Crystal record: InBiF4 (Cmmm)

InBiF4 was built from AgBiF4 (Cmmm; itself made from FeF2 by substitution) by replacing Ag by In.

PBEsol: plane-wave DFT, gave the structure
HSEsol: hybrid DFT, at the PBEsol geometry
SevenNet-l3i5: machine-learned potential, relaxed for itself
r2SCAN: meta-GGA DFT, relaxed for itself

Computing times, on virtual CPUs of a shared Intel Xeon (Granite Rapids) server
Method | k-points | One run
PBEsol | 7×7×10 | 85 s on 1 CPU
r2SCAN | 7×7×10 | 89 s on 1 CPU
HSEsol | 4×4×6 | 96 s on 2 CPUs
SevenNet-l3i5 | n/a | under 1 s on 1 CPU
One run is the wall time to compute the 6-atom cell from scratch, at fixed geometry with those k-points, plus any analysis of its bands, orbitals and charges, which differs between methods.

A machine-learned potential finds that this structure, once disturbed, distorts and gains at least 49 meV per atom. Spin-orbit coupling is left out of the properties listed below, though the crystal holds Bi.

The crystal is orthorhombic (Cmmm). Its primitive cell in extended XYZ format, in Å:
6
Lattice="4.1768 -4.1074 0 4.1768 4.1074 0 0 0 3.7104" pbc="T T T"
F 4.177 -1.892 0
F 1.412 0 1.855
F 4.177 1.892 0
F 6.941 0 1.855
In 4.177 0 1.855
Bi 0 0 0

In has 6 F at 2.65 to 2.76 Å; Bi has 6 F at 2.22 to 2.33 Å.

Property | PBEsol | HSEsol | SevenNet-l3i5 | r2SCAN
Band gap (eV) | 1.30 | 2.03 | n/a | 1.55
Formation energy (eV/atom) | −2.039 | n/a | −2.165 | −2.174
Volume per atom (Å³) | 21.22 | n/a | 21.74 | 21.43
Bulk modulus (GPa) | 30 | n/a | 13 | n/a
Harmonic-mean electron mass (m_e) | 0.668 | n/a | n/a | 0.698
Shear modulus (GPa) | 7 | n/a | 6 | n/a
Highest TO phonon at Γ (cm⁻¹) | 406 | n/a | 420 | n/a

In PBEsol the gap is indirect; the valence edge is mainly In s and F p; the conduction edge is mainly Bi p.

At 0 K, PBEsol finds it unstable, with imaginary vibration at the zone centre (down to 64i cm⁻¹).